Relaxed structures: Li

A uniaxial stress strained pure Li along [0001]. Positive strain is tensile. The atoms and the rest of the lattice relaxed, so that the only stress is the imposed one.

Li (R-3m), -1% uniaxial strain along [0001], relaxed in PBEsol (VASP):
{"group": "R-3m", "cell": {"a": 3.045, "c": 22.375}, "sites": [["Li", "3a", 0, 0, 0], ["Li", "6c", 0, 0, 0.2222]]}

Li (R-3m), -1% uniaxial strain along [0001], relaxed in r2SCAN (VASP):
{"group": "R-3m", "cell": {"a": 3.064, "c": 22.45}, "sites": [["Li", "3a", 0, 0, 0], ["Li", "6c", 0, 0, 0.2222]]}

Li (R-3m), -1% uniaxial strain along [0001], relaxed in BLYP (SIESTA):
{"group": "R-3m", "cell": {"a": 3.019, "c": 22.133}, "sites": [["Li", "3a", 0, 0, 0], ["Li", "6c", 0, 0, 0.2223]]}

Li (R-3m), +1% uniaxial strain along [0001], relaxed in PBEsol (VASP):
{"group": "R-3m", "cell": {"a": 3.032, "c": 22.827}, "sites": [["Li", "3a", 0, 0, 0], ["Li", "6c", 0, 0, 0.2222]]}

Li (R-3m), +1% uniaxial strain along [0001], relaxed in r2SCAN (VASP):
{"group": "R-3m", "cell": {"a": 3.052, "c": 22.903}, "sites": [["Li", "3a", 0, 0, 0], ["Li", "6c", 0, 0, 0.2222]]}

Li (R-3m), +1% uniaxial strain along [0001], relaxed in BLYP (SIESTA):
{"group": "R-3m", "cell": {"a": 3.007, "c": 22.581}, "sites": [["Li", "3a", 0, 0, 0], ["Li", "6c", 0, 0, 0.2223]]}

Li (R-3m), +2% uniaxial strain along [0001], relaxed in PBEsol (VASP):
{"group": "R-3m", "cell": {"a": 3.026, "c": 23.053}, "sites": [["Li", "3a", 0, 0, 0], ["Li", "6c", 0, 0, 0.2222]]}

Li (R-3m), +2% uniaxial strain along [0001], relaxed in BLYP (SIESTA):
{"group": "R-3m", "cell": {"a": 3.003, "c": 22.804}, "sites": [["Li", "3a", 0, 0, 0], ["Li", "6c", 0, 0, 0.2222]]}

Li (R-3m), +2% uniaxial strain along [0001], other dimensions held, relaxed in PBEsol (VASP):
{"group": "R-3m", "cell": {"a": 3.037, "c": 23.053}, "sites": [["Li", "3a", 0, 0, 0], ["Li", "6c", 0, 0, 0.2222]]}

Li (R-3m), +2% uniaxial strain along [0001], other dimensions held, relaxed in r2SCAN (VASP):
{"group": "R-3m", "cell": {"a": 3.056, "c": 23.13}, "sites": [["Li", "3a", 0, 0, 0], ["Li", "6c", 0, 0, 0.2222]]}

Li (R-3m), +2% uniaxial strain along [0001], other dimensions held, relaxed in BLYP (SIESTA):
{"group": "R-3m", "cell": {"a": 3.013, "c": 22.804}, "sites": [["Li", "3a", 0, 0, 0], ["Li", "6c", 0, 0, 0.2222]]}
